Relaxed structures: NiS

Films of NiS were cut with (001) or (110) faces. Each has the bulk's composition, and bare surfaces. The in-plane lattice was held at the bulk's, and all atoms relaxed.

The (001) surface of NiS (Fm-3m), 14.0 Å film, relaxed in PBEsol (VASP):
12
Lattice="3.2913 0 0 0 3.2913 0 0 0 24.6348" pbc="T T F"
S 0 0 5.933
Ni 1.646 1.646 6.633
Ni 0 0 8.08
S 1.646 1.646 8.845
Ni 1.646 1.646 11.076
S 0 0 11.305
S 1.646 1.646 13.33
Ni 0 0 13.559
S 0 0 15.79
Ni 1.646 1.646 16.555
Ni 0 0 18.002
S 1.646 1.646 18.702

The (001) surface of NiS (Fm-3m), 14.0 Å film, relaxed in PBE (CP2K):
12
Lattice="3.3446 0 0 0 3.3446 0 0 0 24.6348" pbc="T T F"
S 0 0 5.843
Ni 1.672 1.672 6.53
Ni 0 0 8.012
S 1.672 1.672 8.779
Ni 1.672 1.672 11.058
S 0 0 11.296
S 1.672 1.672 13.339
Ni 0 0 13.577
S 0 0 15.856
Ni 1.672 1.672 16.623
Ni 0 0 18.105
S 1.672 1.672 18.792

The (110) surface of NiS (Fm-3m), 13.2 Å film, relaxed in PBEsol (VASP):
16
Lattice="3.2913 0 0 0 4.6546 0 0 0 24.5179" pbc="T T F"
S 1.646 0 6.518
Ni 1.646 2.327 6.74
Ni 0 0 8.038
S 0 2.327 8.19
S 1.646 0 9.742
Ni 1.646 2.327 9.789
Ni 0 0 11.438
S 0 2.327 11.463
S 1.646 0 13.055
Ni 1.646 2.327 13.08
Ni 0 0 14.729
S 0 2.327 14.776
S 1.646 0 16.328
Ni 1.646 2.327 16.48
Ni 0 0 17.778
S 0 2.327 18

The (110) surface of NiS (Fm-3m), 13.2 Å film, relaxed in PBE (CP2K):
16
Lattice="3.3446 0 0 0 4.73 0 0 0 24.5179" pbc="T T F"
S 1.672 0 6.448
Ni 1.672 2.365 6.649
Ni 0 0 7.98
S 0 2.365 8.11
S 1.672 0 9.712
Ni 1.672 2.365 9.737
Ni 0 0 11.437
S 0 2.365 11.446
S 1.672 0 13.071
Ni 1.672 2.365 13.081
Ni 0 0 14.781
S 0 2.365 14.806
S 1.672 0 16.408
Ni 1.672 2.365 16.538
Ni 0 0 17.869
S 0 2.365 18.07
